Computed properties of Cu4In3Sn3BiSb (Pm)

This crystal was modelled from Au4In3Sn3Sb2 (R3m; itself made from AuIn2 by substitution) by replacing Au by Cu, then replacing 50% of the Sb by Bi in an ordered pattern.

We optimised the atoms and lattice with plane-wave r2SCAN in our DFT code, keeping the symmetry. For comparison we relaxed it with the machine-learned potential MACE-MPA-0.

Computing times, on virtual CPUs of a shared AMD EPYC server
Method | k-points | One run
r2SCAN (our DFT code) | 10×6×3 | 4.8 min on 12 CPUs
r2SCAN (VASP) | 10×6×3 | not given
HSE06 (our DFT code) | 10×6×3 | 6.2 min on 16 CPUs
HSEsol (our DFT code) | 10×6×3 | 6.4 min on 16 CPUs
MACE-MPA-0 | n/a | under 1 s on 1 CPU
One run is the wall time to compute the 24-atom cell from scratch, at fixed geometry with those k-points, plus any analysis of its bands, orbitals and charges, which differs between methods.

The density of states is a broadened average over interpolated bands, and can be 20% or more from the value at the Fermi level itself. The k-mesh alone changes the proportions of a cell here by 0.8%, so axial ratios and single lattice constants are uncertain by about that much. The k-mesh alone can make changes of about 3% in the density of states, so its trend here is hardly resolved.

The crystal is monoclinic (Pm). Its primitive cell in POSCAR format:
Cu4In3Sn3BiSb
1.0
-2.2554 3.9064 0
6.7492 3.8966 -0.0245
-2.2072 -1.2743 -15.2184
In Sn Bi Sb Cu
6 6 2 2 8
Direct
0.5 0.9357 0.3106
0 0.4388 0.3113
0.5 0.0621 0.6835
0 0.5555 0.6797
0 0.1901 0.572
0.5 0.6863 0.5656
0 0.0673 0.1951
0.5 0.5636 0.1885
0 0.6881 0.0644
0.5 0.1935 0.0723
0 0.9274 0.7984
0.5 0.4341 0.8044
0 0.8138 0.4371
0.5 0.8186 0.9341
0.5 0.3122 0.436
0 0.3095 0.9363
0 0.0168 0.0137
0.5 0.4924 0.9993
0 0.7471 0.2439
0.5 0.2533 0.2545
0.5 0.013 0.5033
0 0.4878 0.4979
0 0.25 0.7551
0.5 0.7429 0.7428

Method | Formation energy (eV/atom) | Volume per atom (Å³) | Density of states within 0.4 eV of E_F (states/eV per atom)
r2SCAN | 0.047 | 22.30 | 0.35
MACE-MPA-0 | 0.030 | 23.44 | n/a

It has no band gap in r2SCAN. It has none in HSE06 or HSEsol either.

In r2SCAN it is unstable against its elements.